Relaxed structures: Hf3RhCo2Al3

The outermost plane of Hf on both faces of a (10-10) film of Hf3RhCo2Al3 was replaced by Ti, Zr or Nb. The film has 18 atoms in its cell. They relaxed, at the in-plane lattice that an earlier step gave it.

A (10-10) film of Hf3RhCo2Al3, about 12 Å thick (on the ordered crystal's own axes), relaxed in PBEsol:
18
Lattice="3.3765 0 0 0 6.9175 0 0 0 23.837" pbc="T T F"
Hf 0 1.84 6.693
Co 1.688 0.087 7.131
Al 1.688 4.556 7.147
Rh 0 3.468 8.79
Hf 0 6.32 8.954
Al 1.688 1.66 9.057
Al 1.688 4.3 10.457
Co 1.688 6.893 10.944
Hf 0 2.004 11.436
Hf 0 5.463 12.401
Co 1.688 3.435 12.893
Al 1.688 0.841 13.38
Al 1.688 5.118 14.78
Hf 0 2.861 14.883
Rh 0 0.009 15.047
Al 1.688 1.098 16.69
Co 1.688 3.546 16.706
Hf 0 5.299 17.144

A (10-10) film of Hf3RhCo2Al3, about 12 Å thick (on the ordered crystal's own axes), relaxed in r2SCAN:
18
Lattice="3.3765 0 0 0 6.9175 0 0 0 23.837" pbc="T T F"
Hf 0 1.868 6.647
Co 1.688 0.091 7.08
Al 1.688 4.554 7.093
Rh 0 3.472 8.767
Hf 0 6.315 8.918
Al 1.688 1.661 9.033
Al 1.688 4.286 10.446
Co 1.688 6.89 10.93
Hf 0 1.992 11.438
Hf 0 5.451 12.399
Co 1.688 3.431 12.908
Al 1.688 0.828 13.391
Al 1.688 5.12 14.804
Hf 0 2.857 14.919
Rh 0 0.013 15.07
Al 1.688 1.095 16.744
Co 1.688 3.55 16.757
Hf 0 5.326 17.19

A (10-10) film of Hf3RhCo2Al3, about 12 Å thick (on the ordered crystal's own axes), with Ti for the outermost Hf, relaxed in PBEsol:
18
Lattice="3.3765 0 0 0 6.9175 0 0 0 23.4542" pbc="T T F"
Ti 0 1.695 6.651
Co 1.688 0.147 6.97
Al 1.688 4.615 7.039
Rh 0 3.451 8.528
Hf 0 6.337 8.803
Al 1.688 1.675 8.88
Al 1.688 4.295 10.232
Co 1.688 6.897 10.769
Hf 0 2.016 11.242
Hf 0 5.475 12.212
Co 1.688 3.439 12.685
Al 1.688 0.837 13.222
Al 1.688 5.134 14.574
Hf 0 2.878 14.651
Rh 0 6.91 14.926
Al 1.688 1.157 16.415
Co 1.688 3.606 16.484
Ti 0 5.154 16.803

A (10-10) film of Hf3RhCo2Al3, about 12 Å thick (on the ordered crystal's own axes), with Ti for the outermost Hf, relaxed in r2SCAN:
18
Lattice="3.3765 0 0 0 6.9175 0 0 0 23.4542" pbc="T T F"
Ti 0 1.696 6.602
Co 1.688 0.152 6.926
Al 1.688 4.628 7.016
Rh 0 3.447 8.484
Hf 0 6.338 8.78
Al 1.688 1.676 8.858
Al 1.688 4.286 10.21
Co 1.688 6.901 10.762
Hf 0 2.007 11.242
Hf 0 5.466 12.212
Co 1.688 3.442 12.692
Al 1.688 0.827 13.244
Al 1.688 5.134 14.596
Hf 0 2.879 14.674
Rh 0 6.906 14.97
Al 1.688 1.169 16.438
Co 1.688 3.61 16.529
Ti 0 5.154 16.852

A (10-10) film of Hf3RhCo2Al3, about 12 Å thick (on the ordered crystal's own axes), with Zr for the outermost Hf, relaxed in PBEsol:
18
Lattice="3.3765 0 0 0 6.9175 0 0 0 23.4542" pbc="T T F"
Zr 0 1.813 6.461
Co 1.688 0.075 6.941
Al 1.688 4.543 6.957
Rh 0 3.476 8.608
Al 1.688 1.669 8.848
Hf 0 6.321 8.778
Al 1.688 4.311 10.268
Co 1.688 6.906 10.753
Hf 0 2.016 11.236
Hf 0 5.474 12.218
Co 1.688 3.447 12.701
Al 1.688 0.852 13.186
Al 1.688 5.128 14.606
Hf 0 2.862 14.676
Rh 0 0.017 14.847
Al 1.688 1.084 16.497
Co 1.688 3.533 16.513
Zr 0 5.271 16.994

A (10-10) film of Hf3RhCo2Al3, about 12 Å thick (on the ordered crystal's own axes), with Zr for the outermost Hf, relaxed in r2SCAN:
18
Lattice="3.3765 0 0 0 6.9175 0 0 0 23.4542" pbc="T T F"
Zr 0 1.832 6.405
Co 1.688 0.078 6.894
Al 1.688 4.548 6.911
Rh 0 3.479 8.579
Hf 0 6.319 8.749
Al 1.688 1.672 8.826
Al 1.688 4.296 10.253
Co 1.688 6.901 10.741
Hf 0 2.004 11.239
Hf 0 5.463 12.216
Co 1.688 3.443 12.713
Al 1.688 0.838 13.201
Al 1.688 5.13 14.629
Hf 0 2.86 14.705
Rh 0 0.021 14.876
Al 1.688 1.089 16.543
Co 1.688 3.537 16.56
Zr 0 5.29 17.049

A (10-10) film of Hf3RhCo2Al3, about 12 Å thick (on the ordered crystal's own axes), with Nb for the outermost Hf, relaxed in PBEsol:
18
Lattice="3.3765 0 0 0 6.9175 0 0 0 23.4542" pbc="T T F"
Nb 0 1.807 6.603
Co 1.688 0.138 6.911
Al 1.688 4.537 6.948
Rh 0 3.446 8.599
Hf 0 6.301 8.767
Al 1.688 1.653 8.866
Al 1.688 4.314 10.262
Co 1.688 6.906 10.745
Hf 0 2.027 11.247
Hf 0 5.486 12.207
Co 1.688 3.447 12.709
Al 1.688 0.855 13.192
Al 1.688 5.112 14.589
Hf 0 2.842 14.687
Rh 0 6.905 14.855
Al 1.688 1.078 16.506
Co 1.688 3.597 16.543
Nb 0 5.265 16.851

A (10-10) film of Hf3RhCo2Al3, about 12 Å thick (on the ordered crystal's own axes), with Nb for the outermost Hf, relaxed in r2SCAN:
18
Lattice="3.3765 0 0 0 6.9175 0 0 0 23.4542" pbc="T T F"
Nb 0 1.817 6.542
Co 1.688 0.145 6.863
Al 1.688 4.547 6.91
Rh 0 3.443 8.561
Hf 0 6.299 8.744
Al 1.688 1.656 8.841
Al 1.688 4.301 10.242
Co 1.688 6.906 10.736
Hf 0 2.015 11.246
Hf 0 5.474 12.208
Co 1.688 3.447 12.718
Al 1.688 0.842 13.212
Al 1.688 5.115 14.613
Hf 0 2.84 14.71
Rh 0 6.902 14.893
Al 1.688 1.088 16.544
Co 1.688 3.603 16.591
Nb 0 5.276 16.912
